Relaxed structures: SiC

In SiC, a fraction x of the Si atoms was replaced by Sn. Every composition used one cell of 8 atoms with 4 of these sites, and the atoms and the lattice relaxed.

SnSi3C4 (P-43m), relaxed in PBEsol (VASP):
{"group": "P-43m", "cell": {"a": 4.523}, "sites": [["C", "4e", 0.2685, 0.2685, 0.7315], ["Si", "3c", 0, 0.5, 0.5], ["Sn", "1a", 0, 0, 0]]}

SnSiC2 (P-4m2), relaxed in PBEsol (VASP):
{"group": "P-4m2", "cell": {"a": 3.304, "c": 4.719}, "sites": [["C", "2g", 0, 0.5, 0.2105], ["Si", "1a", 0, 0, 0], ["Sn", "1c", 0.5, 0.5, 0.5]]}

Sn3SiC4 (P-43m), relaxed in PBEsol (VASP):
{"group": "P-43m", "cell": {"a": 4.858}, "sites": [["C", "4e", 0.2709, 0.2709, 0.2709], ["Si", "1b", 0.5, 0.5, 0.5], ["Sn", "3d", 0, 0, 0.5]]}

SnC (F-43m), relaxed in PBEsol (VASP):
{"group": "F-43m", "cell": {"a": 5.034}, "sites": [["C", "4a", 0, 0, 0], ["Sn", "4c", 0.25, 0.25, 0.25]]}
